Trigonal Ta2Ni3Rh from first principles

Ta2Ni3Rh was derived from TaCo2 (Fd-3m) by replacing 75% of the Co by Ni in an ordered pattern, then replacing Co by Rh.

How was it computed?
Our DFT code relaxed the cell in r2SCAN, with our DFT code's soft PAW datasets, plane waves to 500 eV, Gaussian smearing of 0.1 eV. A copy was also relaxed with the hybrid HSE06 (our DFT code) and PBEsol (our DFT code).

Computing times, on virtual CPUs of a shared AMD EPYC server
Method | k-points | One run
r2SCAN (our DFT code) | 10×10×10 | 58 s on 1 CPU
PBEsol (our DFT code) | 10×10×10 | 36 s on 1 CPU
r2SCAN-L (VASP) | 10×10×10 | not given
r2SCAN+rVV10 (our DFT code) | 10×10×10 | 38 s on 1 CPU
HSE06 (our DFT code) | 8×8×8 | 43 s on 6 CPUs
RPA@r2SCAN (VASP) | n/a | not given
One run is the wall time to compute the 6-atom cell from scratch, at fixed geometry with those k-points, plus any analysis of its bands, orbitals and charges, which differs between methods. The RPA's time for a cell covers about twenty starts of its program, on the primitive cell and several k-meshes, which count as one run.

The properties listed below are for a state with no moment on Ni. HSE06 tends to make a metal's bands too wide and its moments too large, so a GGA is often nearer to measurement. The density of states is a broadened average over interpolated bands, and can be 20% or more from the value at the Fermi level itself. A review of the runs doubts the density of states, as the average over energy may be far from the value at the Fermi level itself, and can even change the other way.

Where are the atoms?
data_Ta2Ni3Rh
_symmetry_space_group_name_H-M 'R-3m'
_symmetry_Int_Tables_number 166
_cell_length_a 4.746
_cell_length_b 4.746
_cell_length_c 12.284
_cell_angle_alpha 90
_cell_angle_beta 90
_cell_angle_gamma 120
loop_
_atom_site_label
_atom_site_fract_x
_atom_site_fract_y
_atom_site_fract_z
Ni1 0 0.5 0
Rh1 0 0 0.5
Ta1 0 0 0.1189

What does the calculation predict?
Property | r2SCAN | HSE06 | PBEsol
Formation energy (eV/atom) | −0.266 | −0.204 | −0.298
Volume per atom (Å³) | 13.31 | 13.28 | 13.15
Bulk modulus (GPa) | n/a | 247 | 256
Density of states at E_F (states/eV per atom) | 1.13 | 0.91 | 1.15
Shear modulus (GPa) | n/a | 93 | 115
Debye temperature from elasticity (K) | n/a | 373 | 412

It has no band gap in r2SCAN, and the states at the Fermi level are mainly Ta d and Ni d. It has none in HSE06 either.

What is known of its stability?
At 0 K, r2SCAN finds it unstable, with imaginary vibration at the zone centre (down to 26i cm⁻¹). The RPA's numerical error is about 5 meV per atom in a crystal with a clear gap and 15 in one without, or at times three times that, so it doesn't resolve smaller differences. Its formation energies count from magnetic elements whose own energies can be 0.1 to 0.2 eV per atom off. In RPA@r2SCAN (VASP), at the r2SCAN geometry, this crystal's formation energy from the elements is −0.262 eV/atom.